Relaxed structures: Ga3Al4As7

In Ga3Al4As7, one As atom in 14 (site 2 of 4) was replaced by Se, Sn or Te. All runs used one cell of 28 atoms, in which the atoms and the lattice relaxed.

Ga3Al4As7 (Imm2), relaxed in r2SCAN (our DFT code):
{"group": "Imm2", "cell": {"a": 4.015, "b": 28.08, "c": 5.67}, "sites": [["Al", "4d", 0, 0.0714, 0.0004], ["Al", "4d", 0, 0.3571, 0.0008], ["As", "2a", 0, 0, 0.7503], ["As", "4d", 0, 0.1429, 0.75], ["As", "4d", 0, 0.2858, 0.7494], ["As", "4d", 0, 0.4285, 0.7497], ["Ga", "2b", 0, 0.5, 0], ["Ga", "4d", 0, 0.2145, 0.9995]]}

Ga3Al4As7 (Imm2), relaxed in PBEsol (our DFT code):
{"group": "Imm2", "cell": {"a": 4.012, "b": 28.05, "c": 5.664}, "sites": [["Al", "4d", 0, 0.0715, 0.0004], ["Al", "4d", 0, 0.3571, 0.0007], ["As", "2a", 0, 0, 0.7496], ["As", "4d", 0, 0.143, 0.7503], ["As", "4d", 0, 0.2857, 0.749], ["As", "4d", 0, 0.4286, 0.7499], ["Ga", "2b", 0, 0.5, 0.0001], ["Ga", "4d", 0, 0.2146, 0.9997]]}

Ga3Al4As7 (started in Imm2), relaxed in N12 (VASP):
{"group": "Cm", "cell": {"a": 6.901, "b": 27.889, "c": 3.989, "beta": 125.31}, "sites": [["Al", "4b", 0.0002, 0.4285, 0.0002], ["Al", "4b", 0.4994, 0.3574, 0.9994], ["As", "2a", 0.249, 0.5, 0.2492], ["As", "4b", 0.2485, 0.214, 0.2485], ["As", "4b", 0.2511, 0.3574, 0.251], ["As", "4b", 0.2518, 0.0716, 0.2517], ["Ga", "2a", 0.0004, 0, 0.0009], ["Ga", "4b", 0.4991, 0.2143, 0.9993]]}

Ga3Al4As7 (Imm2), relaxed in r2SCAN+D3(BJ)-ATM (our DFT code):
{"group": "Imm2", "cell": {"a": 4.001, "b": 27.985, "c": 5.651}, "sites": [["Al", "4d", 0, 0.0715, 0.0004], ["Al", "4d", 0, 0.3571, 0.0008], ["As", "2a", 0, 0, 0.7502], ["As", "4d", 0, 0.1429, 0.75], ["As", "4d", 0, 0.2858, 0.7494], ["As", "4d", 0, 0.4285, 0.7497], ["Ga", "2b", 0, 0.5, 0], ["Ga", "4d", 0, 0.2145, 0.9995]]}

Ga3Al4As7 (Imm2), relaxed in HSE06 (our DFT code):
{"group": "Imm2", "cell": {"a": 4.019, "b": 28.13, "c": 5.682}, "sites": [["Al", "4d", 0, 0.1428, 0.0005], ["Al", "4d", 0, 0.4285, 0.0002], ["As", "2b", 0, 0.5, 0.7507], ["As", "4d", 0, 0.0715, 0.7496], ["As", "4d", 0, 0.2142, 0.75], ["As", "4d", 0, 0.3572, 0.7498], ["Ga", "2a", 0, 0, 0.9999], ["Ga", "4d", 0, 0.2856, 0.9997]]}

Se substituting for As (site 2 of 4) in Ga3Al4As7 (Imm2), 1 in 14, relaxed in r2SCAN (our DFT code):
28
Lattice="4.059 0 -5.6605 4.0629 0 5.6632 -2.0314 -14.0136 -2.8316" pbc="T T T"
Ga 4.059 -8.012 -5.658
Al 4.053 -4.02 -5.652
Al 4.059 -11.977 -5.611
As 2.025 -12.003 -4.254
As 2.029 -8.013 -4.256
As 2.029 -4.012 -4.253
Al 2.036 -9.999 -2.82
Al 6.085 -9.994 -2.821
Ga 2.03 -6.017 -2.822
Ga 6.09 -6.002 -2.826
Al 2.03 -2.023 -2.826
Al 6.09 -2.036 -2.779
As -0.001 -10.026 -1.436
As 4.061 -10.001 -1.422
As -0.001 -6.007 -1.428
As 4.06 -6 -1.424
As 4.056 -2.011 -1.423
Al 4.062 -11.99 0.006
Ga 4.062 -7.996 0.01
Al 4.067 -4.015 0.011
Ga 4.17 0 -0.032
Ga 8.013 0 -0.032
As 2.034 -12.001 1.406
As 2.03 -8.006 1.404
As 2.03 -3.987 1.396
Se 2.029 0 1.427
As 6.092 0 1.445
As 4.066 -2.013 4.238

Se substituting for As (site 2 of 4) in Ga3Al4As7 (Imm2), 1 in 14, relaxed in PBEsol (our DFT code):
28
Lattice="4.0499 0 -5.6506 4.0621 0 5.6592 -2.031 -14.0027 -2.8296" pbc="T T T"
Al 4.049 -11.971 -5.602
Ga 4.051 -8.005 -5.647
Al 4.045 -4.018 -5.643
As 2.023 -8.006 -4.252
As 2.017 -11.996 -4.244
As 2.024 -4.015 -4.245
Al 2.033 -9.99 -2.815
Al 6.076 -9.985 -2.813
Ga 2.027 -6.016 -2.815
Ga 6.082 -5.998 -2.818
Al 2.028 -2.025 -2.821
Al 6.08 -2.032 -2.773
As -0.003 -10.015 -1.432
As 4.055 -9.988 -1.415
As -0.003 -6.005 -1.429
As 4.054 -5.997 -1.422
As 4.048 -2.006 -1.414
Al 4.06 -11.978 0.008
Ga 4.058 -7.987 0.014
Al 4.064 -4.013 0.015
Ga 4.161 0 -0.025
Ga 8.007 0 -0.027
As 2.034 -11.994 1.407
As 2.028 -7.997 1.4
As 2.028 -3.987 1.397
Se 2.024 0 1.415
As 6.086 0 1.449
As 4.065 -2.009 4.237

Se substituting for As (site 2 of 4) in Ga3Al4As7 (Imm2), 1 in 14, relaxed in N12 (VASP):
28
Lattice="4.0284 0 -5.6242 4.0387 0 5.6315 -2.0193 -13.9419 -2.8158" pbc="T T T"
Al 4.031 -11.913 -5.585
Ga 4.024 -7.977 -5.612
Al 4.021 -3.995 -5.617
As 2.01 -11.935 -4.236
As 2.009 -7.976 -4.215
As 2.012 -3.985 -4.232
Al 2.021 -9.954 -2.802
Al 6.04 -9.947 -2.802
Ga 2.013 -5.979 -2.795
Ga 6.044 -5.964 -2.796
Al 2.018 -2.015 -2.812
Al 6.05 -2.029 -2.769
As -0.004 -9.98 -1.434
As 4.032 -9.957 -1.416
As -0.006 -5.973 -1.406
As 4.028 -5.965 -1.399
As 4.029 -2.007 -1.42
Al 4.037 -11.926 0.004
Ga 4.032 -7.962 0.021
Al 4.04 -3.988 0.014
Ga 4.144 0 -0.031
Ga 7.969 0 -0.039
As 2.023 -11.931 1.389
As 2.014 -7.969 1.409
As 2.015 -3.962 1.382
Se 2.018 0 1.422
As 6.059 0 1.45
As 4.043 -2.011 4.205

Se substituting for As (site 2 of 4) in Ga3Al4As7 (Imm2), 1 in 14, relaxed in r2SCAN+D3(BJ)-ATM (our DFT code):
28
Lattice="4.0476 0 -5.6395 4.0474 0 5.6392 -2.0237 -13.9593 -2.8196" pbc="T T T"
Al 4.047 -11.934 -5.59
Ga 4.047 -7.982 -5.637
Al 4.042 -4.005 -5.631
As 2.02 -11.957 -4.238
As 2.024 -7.983 -4.241
As 2.025 -3.998 -4.237
Al 2.029 -9.96 -2.809
Al 6.066 -9.954 -2.812
Ga 2.024 -5.995 -2.811
Ga 6.071 -5.977 -2.817
Al 2.024 -2.016 -2.813
Al 6.071 -2.025 -2.77
As -0.001 -9.989 -1.43
As 4.048 -9.961 -1.418
As 0 -5.985 -1.423
As 4.048 -5.977 -1.421
As 4.044 -2.002 -1.418
Al 4.048 -11.943 0.006
Ga 4.048 -7.964 0.009
Al 4.053 -3.999 0.011
Ga 4.156 0 -0.032
Ga 7.986 0 -0.035
As 2.028 -11.954 1.4
As 2.023 -7.974 1.396
As 2.023 -3.97 1.39
Se 2.022 0 1.416
As 6.072 0 1.438
As 4.051 -2.005 4.22

Se substituting for As (site 2 of 4) in Ga3Al4As7 (Imm2), 1 in 14, relaxed in HSE06 (our DFT code):
28
Lattice="4.0426 0 -5.691 4.045 0 5.6926 -2.0225 -14.0268 -2.8463" pbc="T T T"
Ga 4.042 -8.027 -5.687
Al 4.038 -4.027 -5.684
Al 4.044 -11.994 -5.64
As 2.014 -12.008 -4.277
As 2.02 -8.019 -4.274
As 2.02 -4.012 -4.274
Al 2.026 -10.007 -2.838
Al 6.06 -10 -2.838
Ga 2.021 -6.02 -2.839
Ga 6.065 -6 -2.841
Al 2.02 -2.025 -2.843
Al 6.067 -2.033 -2.793
As 0 -10.044 -1.437
As 4.042 -10.015 -1.428
As -0.001 -6.019 -1.43
As 4.043 -6.008 -1.428
As 4.036 -2.018 -1.431
Ga 4.16 0 -0.057
Ga 7.976 0 -0.052
Al 4.043 -12.002 0.004
Ga 4.044 -8.007 0.007
Al 4.049 -4.02 0.008
As 2.029 -12.006 1.416
As 2.022 -8.007 1.417
As 2.022 -3.983 1.409
Se 2.027 0 1.441
As 6.064 0 1.457
As 4.051 -2.021 4.263

Sn substituting for As (site 2 of 4) in Ga3Al4As7 (Imm2), 1 in 14, relaxed in r2SCAN (our DFT code):
28
Lattice="3.9944 0 -5.7421 4.0077 0 5.7514 -2.0038 -14.1815 -2.8757" pbc="T T T"
Al 4 -11.977 -5.716
Ga 3.999 -8.032 -5.73
Al 4.006 -4.064 -5.719
As 1.987 -12.091 -4.304
As 1.995 -8.086 -4.302
As 1.995 -4.066 -4.305
Al 1.989 -10.092 -2.852
Ga 1.997 -6.081 -2.866
Ga 6.003 -6.15 -2.854
Al 1.995 -2.049 -2.885
Al 6.01 -10.117 -2.843
Al 6.004 -2.204 -2.84
As 3.999 -10.116 -1.429
As -0.004 -10.011 -1.426
As -0.003 -6.05 -1.432
As 3.999 -6.096 -1.426
As 3.991 -2.091 -1.429
Ga 4.061 0 -0.125
Al 3.999 -12.133 -0.009
Ga 4 -8.101 0.01
Al 3.993 -4.09 0.023
As 2.002 -12.095 1.437
As 2.001 -8.131 1.443
As 6.005 0 1.442
As 2 -4.171 1.45
Sn 1.989 0 1.512
As 4.006 -2.087 4.313
Ga 3.962 0 5.614

Sn substituting for As (site 2 of 4) in Ga3Al4As7 (Imm2), 1 in 14, relaxed in PBEsol (our DFT code):
28
Lattice="3.9863 0 -5.7363 4.0006 0 5.7464 -2.0003 -14.1654 -2.8732" pbc="T T T"
Al 3.991 -11.959 -5.713
Ga 3.991 -8.014 -5.721
Al 3.999 -4.056 -5.712
As 1.984 -12.08 -4.299
As 1.99 -8.075 -4.299
As 1.99 -4.064 -4.298
Al 1.985 -10.08 -2.85
Ga 1.993 -6.075 -2.863
Al 1.992 -2.044 -2.884
Al 5.999 -10.109 -2.839
Ga 5.991 -6.152 -2.848
Al 5.991 -2.207 -2.84
As 3.99 -10.101 -1.425
As -0.004 -9.988 -1.421
As 3.991 -6.091 -1.426
As -0.003 -6.04 -1.432
As 3.984 -2.086 -1.425
Ga 4.05 0 -0.123
Al 3.992 -12.121 -0.011
Ga 3.993 -8.09 0.011
Al 3.985 -4.085 0.023
As 1.998 -12.085 1.436
As 1.997 -8.125 1.441
As 5.995 0 1.436
As 1.996 -4.177 1.452
Sn 1.986 0 1.513
As 3.998 -2.081 4.309
Ga 3.956 0 5.608

Sn substituting for As (site 2 of 4) in Ga3Al4As7 (Imm2), 1 in 14, relaxed in N12 (VASP):
28
Lattice="3.9672 0 -5.7056 3.98 0 5.7146 -1.99 -14.0914 -2.8573" pbc="T T T"
Al 3.975 -11.886 -5.681
Ga 3.972 -7.986 -5.686
Al 3.982 -4.031 -5.681
As 1.975 -12.009 -4.292
As 1.982 -8.039 -4.265
As 1.983 -4.032 -4.284
Al 1.975 -2.037 -2.869
Al 5.972 -10.06 -2.824
Al 1.982 -10.035 -2.842
Ga 5.962 -6.106 -2.829
Ga 1.981 -6.035 -2.841
Al 5.965 -2.205 -2.824
As 3.973 -10.059 -1.426
As 0.003 -9.949 -1.427
As 3.972 -6.052 -1.407
As -0.002 -6.005 -1.411
As 3.965 -2.082 -1.435
Ga 4.03 0 -0.132
Al 3.965 -12.054 -0.012
Ga 3.971 -8.056 0.017
Al 3.972 -4.056 0.015
As 1.986 -12.014 1.423
As 1.988 -8.086 1.447
As 1.993 -4.142 1.43
As 5.955 0 1.442
Sn 1.976 0 1.52
As 3.976 -2.078 4.281
Ga 3.922 0 5.582

Sn substituting for As (site 2 of 4) in Ga3Al4As7 (Imm2), 1 in 14, relaxed in r2SCAN+D3(BJ)-ATM (our DFT code):
28
Lattice="3.9796 0 -5.7228 3.9935 0 5.7324 -1.9967 -14.1331 -2.8662" pbc="T T T"
Al 3.985 -11.935 -5.697
Ga 3.984 -8.002 -5.71
Al 3.992 -4.049 -5.699
As 1.98 -12.05 -4.289
As 1.987 -8.058 -4.288
As 1.987 -4.052 -4.29
Ga 1.989 -6.06 -2.857
Al 1.988 -2.041 -2.875
Al 1.982 -10.057 -2.843
Al 5.988 -10.084 -2.833
Ga 5.981 -6.131 -2.844
Al 5.982 -2.198 -2.83
As 3.984 -10.081 -1.424
As -0.004 -9.974 -1.421
As 3.984 -6.075 -1.421
As -0.003 -6.028 -1.428
As 3.976 -2.083 -1.423
Ga 4.046 0 -0.124
Al 3.985 -12.092 -0.009
Ga 3.986 -8.073 0.009
Al 3.979 -4.076 0.023
As 1.995 -12.054 1.433
As 1.994 -8.105 1.438
As 1.993 -4.159 1.446
As 5.984 0 1.437
Sn 1.982 0 1.507
As 3.992 -2.079 4.299
Ga 3.947 0 5.595

Sn substituting for As (site 2 of 4) in Ga3Al4As7 (Imm2), 1 in 14, relaxed in HSE06 (our DFT code):
28
Lattice="4.0046 0 -5.7531 4.0041 0 5.7529 -2.0021 -14.2225 -2.8764" pbc="T T T"
Al 4.004 -12.007 -5.736
Ga 4.006 -8.053 -5.744
Al 4.014 -4.074 -5.733
As 2.001 -12.123 -4.311
As 2.004 -8.11 -4.305
As 2.002 -4.074 -4.311
Al 1.994 -10.121 -2.86
Al 6.016 -10.149 -2.856
Ga 6.008 -6.169 -2.867
Ga 2.001 -6.096 -2.871
Al 6.006 -2.215 -2.86
Al 2.003 -2.057 -2.888
As 4.004 -10.148 -1.435
As 0 -10.038 -1.43
As -0.001 -6.063 -1.431
As 4.006 -6.112 -1.429
As 4.003 -2.1 -1.435
Ga 4.07 0 -0.14
Al 4.005 -12.165 -0.012
Ga 4.003 -8.126 0.006
Al 3.996 -4.102 0.016
As 2.004 -12.135 1.438
As 2.001 -8.16 1.445
As 2.002 -4.184 1.446
Sn 2 0 1.526
As 6.008 0 1.452
As 4.006 -2.087 4.315
Ga 3.936 0 5.611

Te substituting for As (site 2 of 4) in Ga3Al4As7 (Imm2), 1 in 14, relaxed in r2SCAN (our DFT code):
28
Lattice="4.0712 0 -5.6794 4.0852 0 5.6893 -2.0426 -14.1243 -2.8446" pbc="T T T"
Ga 4.071 -8.029 -5.661
Al 4.066 -4.063 -5.655
Al 4.073 -11.915 -5.588
As 2.021 -12.055 -4.271
As 2.033 -8.066 -4.263
As 2.033 -4.051 -4.263
Al 2.043 -10.051 -2.815
Al 6.109 -10.062 -2.81
Ga 2.038 -6.065 -2.821
Ga 6.114 -6.096 -2.817
Al 2.038 -2.048 -2.846
Al 6.115 -2.21 -2.743
As 4.076 -10.073 -1.418
As -0.003 -10.026 -1.442
As 4.076 -6.058 -1.419
As -0.004 -6.039 -1.429
As 4.064 -2.07 -1.426
Ga 4.264 0 -0.12
Ga 7.973 0 -0.116
Al 4.081 -12.076 -0.001
Ga 4.081 -8.059 0.024
Al 4.086 -4.073 0.029
As 2.051 -12.06 1.412
As 2.038 -8.086 1.416
As 2.039 -4.099 1.403
Te 2.037 0 1.409
As 6.118 0 1.461
As 4.094 -2.065 4.256

Te substituting for As (site 2 of 4) in Ga3Al4As7 (Imm2), 1 in 14, relaxed in PBEsol (our DFT code):
28
Lattice="4.0656 0 -5.6686 4.0848 0 5.6822 -2.0424 -14.1061 -2.8411" pbc="T T T"
Ga 4.066 -8.015 -5.65
Al 4.068 -11.896 -5.575
Al 4.061 -4.058 -5.644
As 2.013 -12.042 -4.26
As 2.029 -8.055 -4.26
As 2.03 -4.053 -4.254
Al 2.043 -10.038 -2.81
Al 6.104 -10.048 -2.803
Ga 2.036 -6.062 -2.814
Ga 6.108 -6.091 -2.809
Al 2.036 -2.049 -2.843
Al 6.11 -2.21 -2.733
As 4.072 -10.053 -1.413
As -0.004 -10.006 -1.441
As 4.071 -6.051 -1.419
As -0.006 -6.031 -1.432
As 4.056 -2.064 -1.419
Ga 4.255 0 -0.115
Ga 7.97 0 -0.108
Al 4.079 -12.057 -0.002
Ga 4.078 -8.044 0.027
Al 4.085 -4.068 0.031
As 2.054 -12.047 1.413
As 2.036 -8.075 1.41
As 2.039 -4.1 1.4
Te 2.035 0 1.41
As 6.111 0 1.461
As 4.097 -2.059 4.254

Te substituting for As (site 2 of 4) in Ga3Al4As7 (Imm2), 1 in 14, relaxed in N12 (VASP):
28
Lattice="4.0278 0 -5.6572 4.0426 0 5.6677 -2.0213 -14.091 -2.8339" pbc="T T T"
Al 4.037 -11.875 -5.577
Ga 4.029 -8.017 -5.637
Al 4.021 -4.052 -5.642
As 2 -12.016 -4.262
As 2.011 -4.036 -4.253
As 2.013 -8.05 -4.232
Al 2.024 -10.031 -2.814
Al 6.043 -10.039 -2.808
Ga 6.05 -6.074 -2.803
Ga 2.018 -6.044 -2.807
Al 2.013 -2.049 -2.845
Al 6.058 -2.216 -2.743
As 4.032 -10.055 -1.419
As -0.003 -10.005 -1.446
As -0.004 -6.022 -1.409
As 4.034 -6.041 -1.398
As 4.021 -2.075 -1.428
Ga 4.204 0 -0.124
Ga 7.89 0 -0.11
Al 4.034 -12.042 -0.011
Ga 4.039 -8.047 0.027
Al 4.045 -4.06 0.02
As 2.033 -12.022 1.408
As 2.018 -8.069 1.425
As 2.019 -4.086 1.388
Te 2.015 0 1.439
As 6.043 0 1.477
As 4.054 -2.069 4.242

Te substituting for As (site 2 of 4) in Ga3Al4As7 (Imm2), 1 in 14, relaxed in r2SCAN+D3(BJ)-ATM (our DFT code):
28
Lattice="4.0578 0 -5.657 4.0724 0 5.6673 -2.0362 -14.0731 -2.8337" pbc="T T T"
Al 4.059 -11.873 -5.566
Ga 4.058 -7.999 -5.639
Al 4.053 -4.048 -5.632
As 2.014 -12.011 -4.253
As 2.026 -8.037 -4.248
As 2.026 -4.037 -4.246
Al 2.037 -10.015 -2.804
Al 6.089 -10.025 -2.798
Ga 6.094 -6.074 -2.805
Ga 2.031 -6.044 -2.809
Al 2.032 -2.041 -2.834
Al 6.095 -2.2 -2.733
As -0.004 -9.989 -1.437
As 4.063 -10.036 -1.412
As -0.005 -6.017 -1.424
As 4.063 -6.036 -1.414
As 4.05 -2.062 -1.42
Ga 4.252 0 -0.119
Ga 7.946 0 -0.115
Al 4.068 -12.032 0
Ga 4.068 -8.029 0.024
Al 4.073 -4.059 0.03
As 2.045 -12.017 1.407
As 2.032 -8.057 1.409
As 2.033 -4.084 1.397
Te 2.031 0 1.401
As 6.098 0 1.457
As 4.081 -2.057 4.24

Te substituting for As (site 2 of 4) in Ga3Al4As7 (Imm2), 1 in 14, relaxed in HSE06 (our DFT code):
28
Lattice="4.0361 0 -5.7128 4.0514 0 5.7238 -2.0257 -14.172 -2.8619" pbc="T T T"
Ga 4.036 -8.064 -5.698
Al 4.032 -4.08 -5.698
Al 4.038 -11.952 -5.617
As 1.995 -12.084 -4.289
As 2.015 -8.085 -4.282
As 2.014 -4.057 -4.285
Al 2.019 -2.055 -2.865
Al 2.025 -10.08 -2.844
Al 6.057 -10.092 -2.836
Ga 2.021 -6.077 -2.844
Ga 6.062 -6.108 -2.837
Al 6.064 -2.22 -2.755
As -0.003 -10.066 -1.443
As 4.039 -10.115 -1.423
As -0.004 -6.067 -1.429
As 4.04 -6.087 -1.42
As 4.02 -2.088 -1.427
Ga 4.237 0 -0.152
Ga 7.904 0 -0.14
Al 4.045 -12.117 -0.004
Ga 4.046 -8.095 0.018
Al 4.051 -4.092 0.018
As 2.04 -12.091 1.429
As 2.022 -8.105 1.432
As 2.023 -4.106 1.418
Te 2.025 0 1.441
As 6.066 0 1.483
As 4.065 -2.081 4.291
